Relaxed structures: TiC

Biaxial strain was applied to TiC in the (10-10) plane. Positive strain is tensile. The atoms and the rest of the lattice relaxed, so that the only stress is the imposed one.

TiC (P63/mmc), -2% biaxial strain in the (10-10) plane, relaxed in PBEsol (VASP):
{"group": "Cmcm", "cell": {"a": 3.512, "b": 6.341, "c": 4.166}, "sites": [["C", "4c", 0, 0.3362, 0.75], ["Ti", "4c", 0, 0.3363, 0.25]]}

TiC (P63/mmc), -1% biaxial strain in the (10-10) plane, relaxed in PBEsol (VASP):
{"group": "Cmcm", "cell": {"a": 3.547, "b": 6.275, "c": 4.209}, "sites": [["C", "4c", 0, 0.3348, 0.75], ["Ti", "4c", 0, 0.3349, 0.25]]}

TiC (P63/mmc), +1% biaxial strain in the (10-10) plane, relaxed in PBEsol (VASP):
{"group": "Cmcm", "cell": {"a": 3.619, "b": 6.134, "c": 4.294}, "sites": [["C", "4c", 0, 0.3318, 0.25], ["Ti", "4c", 0, 0.3317, 0.75]]}

TiC (P63/mmc), +2% biaxial strain in the (10-10) plane, relaxed in PBEsol (VASP):
{"group": "Cmcm", "cell": {"a": 3.655, "b": 6.054, "c": 4.336}, "sites": [["C", "4c", 0, 0.33, 0.75], ["Ti", "4c", 0, 0.3298, 0.25]]}

TiC (P63/mmc), +2% biaxial strain in the (10-10) plane, other dimensions held, relaxed in PBEsol (VASP):
{"group": "Cmcm", "cell": {"a": 3.655, "b": 6.206, "c": 4.336}, "sites": [["C", "4c", 0, 0.332, 0.75], ["Ti", "4c", 0, 0.3319, 0.25]]}
